Relaxed structures: Cs2SeBr6

Biaxial strain was applied to Cs2SeBr6 in the (001) plane. Positive strain is tensile. The atoms and the rest of the lattice relaxed, so that the only stress is the imposed one.

Cs2SeBr6 (Fm-3m), relaxed in r2SCAN+D3(BJ)-ATM (our DFT code):
{"group": "Fm-3m", "cell": {"a": 10.764}, "sites": [["Br", "24e", 0, 0, 0.2409], ["Cs", "8c", 0.25, 0.25, 0.25], ["Se", "4a", 0, 0, 0]]}

Cs2SeBr6 (Fm-3m), relaxed in PBE (SIESTA):
{"group": "Fm-3m", "cell": {"a": 10.827}, "sites": [["Br", "24e", 0, 0, 0.2436], ["Cs", "8c", 0.25, 0.25, 0.25], ["Se", "4a", 0, 0, 0]]}

Cs2SeBr6 (Fm-3m), -1% biaxial strain in the (001) plane, relaxed in PBEsol (our DFT code):
{"group": "I4/mmm", "cell": {"a": 7.474, "c": 10.772}, "sites": [["Br", "4e", 0, 0, 0.2393], ["Br", "8h", 0.2436, 0.2436, 0], ["Cs", "4d", 0, 0.5, 0.25], ["Se", "2a", 0, 0, 0]]}

Cs2SeBr6 (Fm-3m), -1% biaxial strain in the (001) plane, relaxed in PBE (SIESTA):
{"group": "I4/mmm", "cell": {"a": 7.579, "c": 10.936}, "sites": [["Br", "4e", 0, 0, 0.2414], ["Br", "8h", 0.2459, 0.2459, 0], ["Cs", "4d", 0, 0.5, 0.25], ["Se", "2a", 0, 0, 0]]}

Cs2SeBr6 (Fm-3m), -0.5% biaxial strain in the (001) plane, relaxed in PBEsol (our DFT code):
{"group": "I4/mmm", "cell": {"a": 7.512, "c": 10.724}, "sites": [["Br", "4e", 0, 0, 0.2403], ["Br", "8h", 0.2425, 0.2425, 0], ["Cs", "4d", 0, 0.5, 0.25], ["Se", "2a", 0, 0, 0]]}

Cs2SeBr6 (Fm-3m), -0.5% biaxial strain in the (001) plane, relaxed in PBE (SIESTA):
{"group": "I4/mmm", "cell": {"a": 7.617, "c": 10.879}, "sites": [["Br", "4e", 0, 0, 0.2425], ["Br", "8h", 0.2448, 0.2448, 0], ["Cs", "4d", 0, 0.5, 0.25], ["Se", "2a", 0, 0, 0]]}

Cs2SeBr6 (Fm-3m), +0.5% biaxial strain in the (001) plane, relaxed in PBEsol (our DFT code):
{"group": "I4/mmm", "cell": {"a": 7.587, "c": 10.628}, "sites": [["Br", "4e", 0, 0, 0.2424], ["Br", "8h", 0.2402, 0.2402, 0], ["Cs", "4d", 0, 0.5, 0.25], ["Se", "2a", 0, 0, 0]]}

Cs2SeBr6 (Fm-3m), +0.5% biaxial strain in the (001) plane, relaxed in PBE (SIESTA):
{"group": "I4/mmm", "cell": {"a": 7.694, "c": 10.776}, "sites": [["Br", "4e", 0, 0, 0.2448], ["Br", "8h", 0.2426, 0.2426, 0], ["Cs", "4d", 0, 0.5, 0.25], ["Se", "2a", 0, 0, 0]]}

Cs2SeBr6 (Fm-3m), +1% biaxial strain in the (001) plane, relaxed in PBEsol (our DFT code):
{"group": "I4/mmm", "cell": {"a": 7.625, "c": 10.576}, "sites": [["Br", "4e", 0, 0, 0.2435], ["Br", "8h", 0.2391, 0.2391, 0], ["Cs", "4d", 0, 0.5, 0.25], ["Se", "2a", 0, 0, 0]]}

Cs2SeBr6 (Fm-3m), +1% biaxial strain in the (001) plane, relaxed in r2SCAN+D3(BJ)-ATM (our DFT code):
{"group": "I4/mmm", "cell": {"a": 7.687, "c": 10.66}, "sites": [["Br", "4e", 0, 0, 0.2432], ["Br", "8h", 0.2387, 0.2387, 0], ["Cs", "4d", 0, 0.5, 0.25], ["Se", "2a", 0, 0, 0]]}

Cs2SeBr6 (Fm-3m), +1% biaxial strain in the (001) plane, relaxed in PBE (SIESTA):
{"group": "I4/mmm", "cell": {"a": 7.732, "c": 10.726}, "sites": [["Br", "4e", 0, 0, 0.2458], ["Br", "8h", 0.2415, 0.2415, 0], ["Cs", "4d", 0, 0.5, 0.25], ["Se", "2a", 0, 0, 0]]}

Cs2SeBr6 (Fm-3m), +1% biaxial strain in the (001) plane, other dimensions held, relaxed in PBEsol (our DFT code):
{"group": "I4/mmm", "cell": {"a": 7.625, "c": 10.677}, "sites": [["Br", "4e", 0, 0, 0.2414], ["Br", "8h", 0.2391, 0.2391, 0], ["Cs", "4d", 0, 0.5, 0.25], ["Se", "2a", 0, 0, 0]]}

Cs2SeBr6 (Fm-3m), +1% biaxial strain in the (001) plane, other dimensions held, relaxed in PBE (SIESTA):
{"group": "I4/mmm", "cell": {"a": 7.732, "c": 10.826}, "sites": [["Br", "4e", 0, 0, 0.2438], ["Br", "8h", 0.2416, 0.2416, 0], ["Cs", "4d", 0, 0.5, 0.25], ["Se", "2a", 0, 0, 0]]}
